Relaxed structures: Al2Ga2P3As

In Al2Ga2P3As, every P atom was replaced by N or Sb. Each began in the structure of Al2Ga2P3As, and the atoms and the lattice relaxed within its symmetry.

Al2Ga2N3As (P3m1), relaxed in r2SCAN (VASP):
{"group": "P3m1", "cell": {"a": 3.33, "c": 11.174}, "sites": [["Al", "1a", 0, 0, 0.7629], ["Al", "1c", "2/3", "1/3", 0.5459], ["As", "1a", 0, 0, 0.4331], ["Ga", "1a", 0, 0, 0.2133], ["Ga", "1c", "2/3", "1/3", 0.9856], ["N", "1a", 0, 0, 0.9313], ["N", "1c", "2/3", "1/3", 0.1615], ["N", "1c", "2/3", "1/3", 0.7143]]}

Al2Ga2N3As (P3m1), relaxed in PBEsol (VASP):
{"group": "P3m1", "cell": {"a": 3.304, "c": 11.297}, "sites": [["Al", "1a", 0, 0, 0.7642], ["Al", "1c", "2/3", "1/3", 0.5492], ["As", "1a", 0, 0, 0.4306], ["Ga", "1a", 0, 0, 0.2108], ["Ga", "1c", "2/3", "1/3", 0.9855], ["N", "1a", 0, 0, 0.9317], ["N", "1c", "2/3", "1/3", 0.1598], ["N", "1c", "2/3", "1/3", 0.7162]]}

Al2Ga2Sb3As (P3m1), relaxed in r2SCAN (VASP):
{"group": "P3m1", "cell": {"a": 4.253, "c": 14.051}, "sites": [["Al", "1a", 0, 0, 0.7473], ["Al", "1c", "2/3", "1/3", 0.4882], ["As", "1a", 0, 0, 0.4369], ["Ga", "1a", 0, 0, 0.2603], ["Ga", "1c", "2/3", "1/3", 0.0044], ["Sb", "1a", 0, 0, 0.938], ["Sb", "1c", "2/3", "1/3", 0.1935], ["Sb", "1c", "2/3", "1/3", 0.6793]]}

Al2Ga2Sb3As (P3m1), relaxed in PBEsol (VASP):
{"group": "P3m1", "cell": {"a": 4.245, "c": 14.0}, "sites": [["Al", "1a", 0, 0, 0.7473], ["Al", "1c", "2/3", "1/3", 0.4876], ["As", "1a", 0, 0, 0.437], ["Ga", "1a", 0, 0, 0.2603], ["Ga", "1c", "2/3", "1/3", 0.0047], ["Sb", "1a", 0, 0, 0.9384], ["Sb", "1c", "2/3", "1/3", 0.1937], ["Sb", "1c", "2/3", "1/3", 0.679]]}
